Relaxed structures: MgCO3

Biaxial strain was applied to MgCO3 in the (10-10) plane. Positive strain is tensile. The atoms and the rest of the lattice relaxed, so that the only stress is the imposed one.

MgCO3 (R-3c), relaxed in LDA (CP2K):
{"group": "R-3c", "cell": {"a": 4.628, "c": 14.722}, "sites": [["C", "6a", 0, 0, 0.25], ["Mg", "6b", 0, 0, 0], ["O", "18e", 0, 0.2777, 0.75]]}

MgCO3 (R-3c), -0.8% biaxial strain in the (10-10) plane, relaxed in PBEsol (VASP):
{"group": "C2/c", "cell": {"a": 8.09, "b": 4.611, "c": 5.601, "beta": 118.51}, "sites": [["C", "4e", 0, 0.2497, 0.75], ["Mg", "4d", 0.25, 0.25, 0.5], ["O", "4e", 0, 0.0304, 0.25], ["O", "8f", 0.1386, 0.3892, 0.7502]]}

MgCO3 (R-3c), -0.8% biaxial strain in the (10-10) plane, relaxed in LDA (CP2K):
{"group": "C2/c", "cell": {"a": 8.054, "b": 4.591, "c": 5.548, "beta": 118.66}, "sites": [["C", "4e", 0, 0.2496, 0.75], ["Mg", "4d", 0.25, 0.25, 0.5], ["O", "4e", 0, 0.0301, 0.25], ["O", "8f", 0.1384, 0.3889, 0.7502]]}

MgCO3 (R-3c), +0.8% biaxial strain in the (10-10) plane, relaxed in PBEsol (VASP):
{"group": "C2/c", "cell": {"a": 8.015, "b": 4.686, "c": 5.681, "beta": 118.31}, "sites": [["C", "4e", 0, 0.2498, 0.75], ["Mg", "4d", 0.25, 0.25, 0.5], ["O", "4e", 0, 0.474, 0.25], ["O", "8f", 0.1395, 0.1113, 0.7497]]}

MgCO3 (R-3c), +0.8% biaxial strain in the (10-10) plane, relaxed in LDA (CP2K):
{"group": "C2/c", "cell": {"a": 7.979, "b": 4.665, "c": 5.628, "beta": 118.47}, "sites": [["C", "4e", 0, 0.2497, 0.75], ["Mg", "4d", 0.25, 0.25, 0.5], ["O", "4e", 0, 0.4745, 0.25], ["O", "8f", 0.1393, 0.1113, 0.7498]]}

MgCO3 (R-3c), +1.6% biaxial strain in the (10-10) plane, relaxed in PBEsol (VASP):
{"group": "C2/c", "cell": {"a": 7.98, "b": 4.723, "c": 5.72, "beta": 118.22}, "sites": [["C", "4e", 0, 0.2498, 0.75], ["Mg", "4d", 0.25, 0.25, 0.5], ["O", "4e", 0, 0.476, 0.25], ["O", "8f", 0.1399, 0.1118, 0.7494]]}

MgCO3 (R-3c), +1.6% biaxial strain in the (10-10) plane, relaxed in LDA (CP2K):
{"group": "C2/c", "cell": {"a": 7.944, "b": 4.702, "c": 5.668, "beta": 118.39}, "sites": [["C", "4e", 0, 0.2496, 0.75], ["Mg", "4d", 0.25, 0.25, 0.5], ["O", "4e", 0, 0.4765, 0.25], ["O", "8f", 0.1397, 0.1117, 0.7495]]}

MgCO3 (R-3c), +1.6% biaxial strain in the (10-10) plane, other dimensions held, relaxed in PBEsol (VASP):
{"group": "C2/c", "cell": {"a": 8.051, "b": 4.723, "c": 5.711, "beta": 118.03}, "sites": [["C", "4e", 0, 0.25, 0.75], ["Mg", "4d", 0.25, 0.25, 0.5], ["O", "4e", 0, 0.0243, 0.25], ["O", "8f", 0.1389, 0.3879, 0.7496]]}

MgCO3 (R-3c), +1.6% biaxial strain in the (10-10) plane, other dimensions held, relaxed in LDA (CP2K):
{"group": "C2/c", "cell": {"a": 8.016, "b": 4.702, "c": 5.657, "beta": 118.18}, "sites": [["C", "4e", 0, 0.2502, 0.75], ["Mg", "4d", 0.25, 0.25, 0.5], ["O", "4e", 0, 0.0238, 0.25], ["O", "8f", 0.1388, 0.3879, 0.7497]]}
